Relaxed structures: NaLiTe2

Superlattices of NaLiTe2 and NaLiSe2 were built with (0001) interfaces. Each has n planes of Te and then n of Se, and n was varied. Each stands free: its atoms and lattice relaxed, so the two kinds of layer share one in-plane lattice. The two pure crystals are given unstrained, in the same structure.

NaLiTeSe (P3m1), 4 + 4 superlattice, unstable to distortion according to a learned potential, relaxed in PBEsol:
{"group": "P3m1", "cell": {"a": 4.591, "c": 21.83}, "sites": [["Li", "1a", 0, 0, 0.2647], ["Li", "1a", 0, 0, 0.7371], ["Li", "1c", "2/3", "1/3", 0.3827], ["Li", "1c", "2/3", "1/3", 0.8663], ["Na", "1a", 0, 0, 0.4995], ["Na", "1a", 0, 0, 0.9993], ["Na", "1b", "1/3", "2/3", 0.1363], ["Na", "1b", "1/3", "2/3", 0.6201], ["Se", "1b", "1/3", "2/3", 0.321], ["Se", "1b", "1/3", "2/3", 0.4329], ["Se", "1c", "2/3", "1/3", 0.5649], ["Se", "1c", "2/3", "1/3", 0.6781], ["Te", "1b", "1/3", "2/3", 0.7966], ["Te", "1b", "1/3", "2/3", 0.9254], ["Te", "1c", "2/3", "1/3", 0.0716], ["Te", "1c", "2/3", "1/3", 0.2035]]}
